Orthorhombic Fe2PtPd from first principles

The starting structure is that of FePt (P4/mmm), with half of the Pt replaced by Pd in one ordered arrangement.

How was it computed?
PBEsol: plane-wave DFT (Quantum ESPRESSO), gave the structure
SevenNet-0: machine-learned potential, relaxed for itself
LDA: plane-wave DFT (VASP), at the PBEsol geometry

Computing times, on virtual CPUs of a shared server
Method | k-points | One run
PBEsol (Quantum ESPRESSO) | 13×9×6 | 78 s on 8 CPUs
LDA (VASP) | 13×9×6 | not given
SevenNet-0 | n/a | under 1 s on 1 CPU
One run is the wall time to compute the 4-atom cell from scratch, at fixed geometry with those k-points, plus any analysis of its bands, orbitals and charges, which differs between methods.

The density of states is a broadened average over interpolated bands, and can be 20% or more from the value at the Fermi level itself. Bulk Fe2PtPd was computed with parallel spins. At its relaxed geometry under PBEsol, the lower of two antiparallel starts ends about 40 meV per magnetic atom higher, and no other order was tried.

Where are the atoms?
The crystal is orthorhombic, Pmmm (No. 47), with a = 2.678 Å, b = 3.703 Å, c = 5.371 Å. Its sites are Fe 2q (0, 0, 0.248); Pd 1h (1/2, 1/2, 1/2); Pt 1f (1/2, 1/2, 0).

What is known of its stability?
At 0 K, local-orbital LDA in the program SIESTA finds no imaginary vibration at the zone centre, though SevenNet-0 finds it unstable, with imaginary vibration in a supercell of 64 atoms (down to 34i cm⁻¹).

What does the calculation predict?
Property | Method and value
Formation energy (eV/atom) | PBEsol gives −0.140, SevenNet-0 gives −0.167
Spin moment per atom (μB) | PBEsol gives 1.64, LDA gives 1.58
Volume per atom (Å³) | PBEsol gives 13.32, SevenNet-0 gives 13.82
Bulk modulus (GPa) | SevenNet-0 gives 132
Density of states at E_F (states/eV per atom) | PBEsol gives 0.64, LDA gives 0.69
Highest phonon at Γ (cm⁻¹) | SevenNet-0 gives 178

It has no band gap in PBEsol, and the states at the Fermi level are mainly Fe d. The force field EAM disagrees on the bulk modulus, giving 187 GPa. Local-orbital LDA in the program SIESTA disagrees on the highest TO phonon at Γ, giving 251 cm⁻¹.